Crystal record: PbMg4Se3Te2 (R3m)

PbMg4Se3Te2 was modelled from CdZn4Se3Te2 (R3m; itself made from ZnSe by substitution) by replacing Cd by Pb, then replacing Zn by Mg.

We optimised the atoms and lattice with plane-wave rev-vdW-DF2 in VASP, keeping the symmetry.

Computing times, on virtual CPUs of a shared server
Method | k-points | One run
rev-vdW-DF2 (VASP) | 7×7×7 | 2.3 min on 4 CPUs
One run is the wall time to compute the 10-atom cell from scratch, at fixed geometry with those k-points, plus any analysis of its bands, orbitals and charges, which differs between methods.

A machine-learned potential finds that this structure, once disturbed, distorts and gains at least 41 meV per atom. Spin-orbit coupling is left out of the properties listed below, though the crystal holds Pb and Te.

Property | rev-vdW-DF2
Band gap (eV) | 0.84
Formation energy (eV/atom) | −0.937
Volume per atom (Å³) | 31.09

In rev-vdW-DF2 the gap is indirect; the valence edge is mainly Te p; the conduction edge is mainly Pb p and Te p.

The crystal is trigonal (R3m). Its primitive cell in POSCAR format:
PbMg4Se3Te2
1.0
-4.3482 0 0
2.1741 -3.7657 0
2.1741 1.2552 18.9902
Mg Se Pb Te
4 3 1 2
Direct
0.1759 0.5879 0.7638
0.3925 0.1962 0.5887
0.6084 0.8042 0.4126
0.8247 0.4124 0.2371
0.4844 0.2422 0.7266
0.7002 0.8501 0.5504
0.9164 0.4582 0.3746
0.0029 0.0015 0.0044
0.2753 0.6377 0.913
0.1193 0.0596 0.1789